Trigonal Ag9InSbBi from first principles

Ag9InSbBi was derived from Ag9InSnBi (P3m1; itself made from Ag3In by substitution) by replacing Sn by Sb.

Structure relaxed by PBE in a DFT program. Relaxed separately: the machine-learned potential PET-OMAD-S.

Computing times, on virtual CPUs of a shared Intel Xeon (Granite Rapids) server
Method | k-points | One run
PBE | 6×6×4 | 3.9 min on 1 CPU
PET-OMAD-S | n/a | under 1 s on 1 CPU
One run is the wall time to compute the 12-atom cell from scratch, at fixed geometry with those k-points, plus any analysis of its bands, orbitals and charges, which differs between methods.

The density of states is a broadened average over interpolated bands, and can be 20% or more from the value at the Fermi level itself.

data_Ag9InSbBi
_symmetry_space_group_name_H-M 'P3m1'
_symmetry_Int_Tables_number 156
_cell_length_a 6.093
_cell_length_b 6.093
_cell_length_c 7.457
_cell_angle_alpha 90
_cell_angle_beta 90
_cell_angle_gamma 120
loop_
_atom_site_label
_atom_site_fract_x
_atom_site_fract_y
_atom_site_fract_z
Ag1 0.5019 0.0038 0.0047
Ag2 0.3309 0.1655 0.6692
Ag3 0.1638 0.3276 0.3262
In1 0 0 0.9945
Sb1 0.6667 0.3333 0.3342
Bi1 0.3333 0.6667 0.6711

Property | PBE | PET-OMAD-S
Formation energy (eV/atom) | 0.022 | 0.019
Volume per atom (Å³) | 19.98 | 18.69
Bulk modulus (GPa) | n/a | 92
Density of states within 0.4 eV of E_F (states/eV per atom) | 0.31 | n/a

It has no band gap in PBE.

At 0 K, PET-OMAD-S finds no imaginary vibration in a supercell of 48 atoms. In PBE it is unstable against its elements.